Relaxed structures: Zn7S4Se3

In Zn7S4Se3, one Se atom in 6 was replaced by Br or I. All runs used one cell of 28 atoms, in which the atoms and the lattice relaxed.

Zn7S4Se3 (R3), relaxed in r2SCAN+D3(BJ):
{"group": "R3", "cell": {"a": 10.245, "c": 9.488}, "sites": [["S", "3a", 0, 0, 0.6142], ["S", "9b", 0.1434, 0.7132, 0.6048], ["Se", "9b", 0.0492, 0.2397, 0.2738], ["Zn", "3a", 0, 0, 0.8605], ["Zn", "9b", 0.0544, 0.2352, 0.5299], ["Zn", "9b", 0.1379, 0.7163, 0.8499]]}

Br substituting for Se in Zn7S4Se3 (R3), 1 in 6, relaxed in r2SCAN:
28
Lattice="5.2022 3.0101 -6.3993 -5.2068 3.0131 -6.4015 -0.0003 6.0109 6.3948" pbc="T T T"
Zn -0.008 6.028 -11.46
S -0.019 6.007 -9.091
Se -0.75 3.856 -5.829
Br 2.236 6.461 -5.828
Se -1.515 7.728 -5.843
Zn -2.289 5.574 -4.959
Zn 1.468 4.053 -4.889
Zn 0.633 8.375 -4.911
Se -1.488 1.716 -2.616
S 1.477 4.305 -2.588
S -2.227 5.615 -2.602
Se 4.454 6.864 -2.618
S 0.741 8.143 -2.603
Se -2.97 9.47 -2.639
Zn -3.036 3.505 -2.107
Zn 3.705 4.641 -1.901
Zn -0.006 6.01 -1.868
Zn -0.671 9.892 -1.894
Zn 0.778 2.211 -1.755
Zn -3.685 7.278 -1.768
Zn 2.895 8.584 -1.774
S -0.003 6.029 0.499
S 0.754 2.127 0.597
S -3.725 7.327 0.588
S 2.994 8.589 0.58
Zn 2.17 6.499 1.301
Zn -1.51 7.646 1.315
Zn -0.471 3.934 1.374

Br substituting for Se in Zn7S4Se3 (R3), 1 in 6, relaxed in PBEsol:
28
Lattice="5.1674 2.9899 -6.3585 -5.1727 2.9923 -6.3616 0.0005 5.9713 6.355" pbc="T T T"
Zn -0.007 5.985 -11.386
S -0.02 5.965 -9.035
Se -0.748 3.832 -5.796
Br 2.221 6.416 -5.791
Se -1.506 7.675 -5.806
Zn 1.461 4.035 -4.861
Zn -2.279 5.536 -4.923
Zn 0.636 8.312 -4.882
Se -1.476 1.704 -2.599
S 1.467 4.278 -2.571
S -2.211 5.579 -2.583
Se 4.424 6.818 -2.599
S 0.737 8.085 -2.586
Se -2.95 9.406 -2.623
Zn -3.017 3.482 -2.081
Zn 3.68 4.607 -1.89
Zn -0.007 5.969 -1.856
Zn -0.663 9.825 -1.886
Zn -3.66 7.229 -1.755
Zn 2.875 8.527 -1.759
Zn 0.775 2.199 -1.743
S -0.003 5.99 0.493
S 0.748 2.11 0.592
S -3.698 7.28 0.584
S 2.977 8.532 0.577
Zn 2.154 6.458 1.292
Zn -1.498 7.596 1.308
Zn -0.478 3.907 1.361

Br substituting for Se in Zn7S4Se3 (R3), 1 in 6, relaxed in r2SCAN+D3(BJ):
28
Lattice="5.1739 2.9939 -6.3629 -5.1787 2.9972 -6.3652 -0.0005 5.9787 6.3583" pbc="T T T"
Zn -0.007 5.995 -11.395
S -0.02 5.974 -9.039
Se -0.747 3.837 -5.796
Br 2.223 6.425 -5.795
Se -1.507 7.685 -5.81
Zn 1.464 4.039 -4.864
Zn -2.278 5.543 -4.929
Zn 0.634 8.324 -4.886
Se -1.479 1.707 -2.599
S 1.469 4.283 -2.572
S -2.215 5.587 -2.585
Se 4.429 6.827 -2.603
S 0.737 8.098 -2.588
Se -2.954 9.419 -2.626
Zn -3.021 3.487 -2.086
Zn 3.685 4.615 -1.891
Zn -0.007 5.978 -1.859
Zn -0.667 9.838 -1.883
Zn -3.666 7.241 -1.757
Zn 2.88 8.538 -1.763
Zn 0.775 2.201 -1.743
S -0.004 5.999 0.494
S 0.749 2.114 0.595
S -3.705 7.288 0.585
S 2.98 8.543 0.576
Zn 2.158 6.465 1.29
Zn -1.502 7.606 1.308
Zn -0.476 3.913 1.361

I substituting for Se in Zn7S4Se3 (R3), 1 in 6, relaxed in r2SCAN:
28
Lattice="5.2257 3.0233 -6.4272 -5.2259 3.0236 -6.4271 -0.0002 6.0363 6.4222" pbc="T T T"
Zn -0.012 6.061 -11.516
S -0.028 6.034 -9.149
Se -0.764 3.856 -5.855
Se -1.536 7.769 -5.87
I 2.244 6.484 -5.849
Zn -2.281 5.6 -4.987
Zn 1.44 3.971 -4.868
Zn 0.565 8.491 -4.886
Se -1.487 1.71 -2.647
S 1.478 4.311 -2.581
S -2.225 5.646 -2.631
Se 4.492 6.892 -2.607
S 0.738 8.19 -2.594
Se -2.979 9.507 -2.642
Zn -3.046 3.517 -2.23
Zn 3.72 4.662 -1.916
Zn -0.003 6.036 -1.877
Zn -0.677 9.943 -1.9
Zn 0.779 2.211 -1.76
Zn -3.683 7.306 -1.771
Zn 2.91 8.62 -1.786
S 0.015 6.063 0.502
S 0.776 2.132 0.598
S -3.743 7.372 0.591
S 3.008 8.609 0.579
Zn 2.18 6.529 1.321
Zn -1.518 7.665 1.313
Zn -0.369 3.97 1.424

I substituting for Se in Zn7S4Se3 (R3), 1 in 6, relaxed in PBEsol:
28
Lattice="5.1906 3.0038 -6.3859 -5.1905 3.0028 -6.3862 0.0008 5.9957 6.3811" pbc="T T T"
Zn -0.01 6.019 -11.44
S -0.027 5.991 -9.091
Se -0.76 3.831 -5.82
I 2.23 6.438 -5.813
Se -1.526 7.714 -5.835
Zn -2.268 5.561 -4.949
Zn 0.571 8.424 -4.86
Zn 1.436 3.956 -4.84
Se -1.474 1.699 -2.627
S 1.471 4.284 -2.563
S -2.21 5.611 -2.61
Se 4.459 6.849 -2.592
S 0.734 8.13 -2.578
Se -2.958 9.443 -2.627
Zn -3.026 3.495 -2.199
Zn 3.697 4.63 -1.905
Zn -0.003 5.994 -1.866
Zn -0.669 9.875 -1.891
Zn -3.66 7.257 -1.758
Zn 2.888 8.564 -1.773
Zn 0.776 2.2 -1.746
S 0.014 6.025 0.494
S 0.771 2.115 0.594
S -3.716 7.323 0.588
S 2.993 8.551 0.575
Zn 2.164 6.487 1.31
Zn -1.507 7.614 1.306
Zn -0.377 3.942 1.407

I substituting for Se in Zn7S4Se3 (R3), 1 in 6, relaxed in r2SCAN+D3(BJ):
28
Lattice="5.1959 3.0062 -6.3902 -5.1962 3.0069 -6.3901 -0.0004 6.0013 6.3847" pbc="T T T"
Zn -0.01 6.023 -11.451
S -0.029 5.998 -9.097
Se -0.761 3.839 -5.823
I 2.231 6.446 -5.816
Se -1.529 7.722 -5.837
Zn -2.272 5.567 -4.956
Zn 0.562 8.441 -4.858
Zn 1.432 3.951 -4.839
Se -1.476 1.699 -2.631
S 1.467 4.29 -2.564
S -2.212 5.616 -2.614
Se 4.465 6.85 -2.591
S 0.737 8.141 -2.577
Se -2.963 9.453 -2.63
Zn -3.029 3.497 -2.217
Zn 3.697 4.632 -1.904
Zn -0.004 6.004 -1.867
Zn -0.673 9.885 -1.892
Zn -3.661 7.266 -1.761
Zn 2.896 8.569 -1.775
Zn 0.775 2.199 -1.75
S 0.013 6.03 0.497
S 0.768 2.117 0.594
S -3.719 7.329 0.587
S 2.994 8.561 0.575
Zn 2.167 6.493 1.311
Zn -1.508 7.624 1.304
Zn -0.368 3.948 1.417
